Relaxed structures: AgAl

Biaxial strain was applied to AgAl in the (0001) plane. Positive strain is tensile. The atoms and the rest of the lattice relaxed, so that the only stress is the imposed one.

AgAl (P-6m2), +0.8% biaxial strain in the (0001) plane, relaxed in PBEsol (VASP):
{"group": "P-6m2", "cell": {"a": 2.955, "c": 4.326}, "sites": [["Ag", "1d", "1/3", "2/3", 0.5], ["Al", "1a", 0, 0, 0]]}

AgAl (P-6m2), +1.6% biaxial strain in the (0001) plane, relaxed in PBEsol (VASP):
{"group": "P-6m2", "cell": {"a": 2.979, "c": 4.301}, "sites": [["Ag", "1d", "1/3", "2/3", 0.5], ["Al", "1a", 0, 0, 0]]}

AgAl (P-6m2), +2.4% biaxial strain in the (0001) plane, relaxed in PBEsol (VASP):
{"group": "P-6m2", "cell": {"a": 3.002, "c": 4.275}, "sites": [["Ag", "1d", "1/3", "2/3", 0.5], ["Al", "1a", 0, 0, 0]]}

AgAl (P-6m2), +2.4% biaxial strain in the (0001) plane, other dimensions held, relaxed in PBEsol (VASP):
{"group": "P-6m2", "cell": {"a": 3.002, "c": 4.349}, "sites": [["Ag", "1d", "1/3", "2/3", 0.5], ["Al", "1a", 0, 0, 0]]}
